Relaxed structures: Sr2HfSnO6

In Sr2HfSnO6, every Sr atom was replaced by Ca or Ba. Each began in the structure of Sr2HfSnO6, and the atoms and the lattice relaxed within its symmetry.

Ca2HfSnO6 (P4/mmm), held on the lattice of Sr2HfSnO6, relaxed in PBEsol (VASP):
{"group": "P4/mmm", "cell": {"a": 4.089, "c": 8.121}, "sites": [["Ca", "2h", 0.5, 0.5, 0.2467], ["Hf", "1b", 0, 0, 0.5], ["O", "2e", 0, 0.5, 0.5], ["O", "2f", 0, 0.5, 0], ["O", "2g", 0, 0, 0.2487], ["Sn", "1a", 0, 0, 0]]}
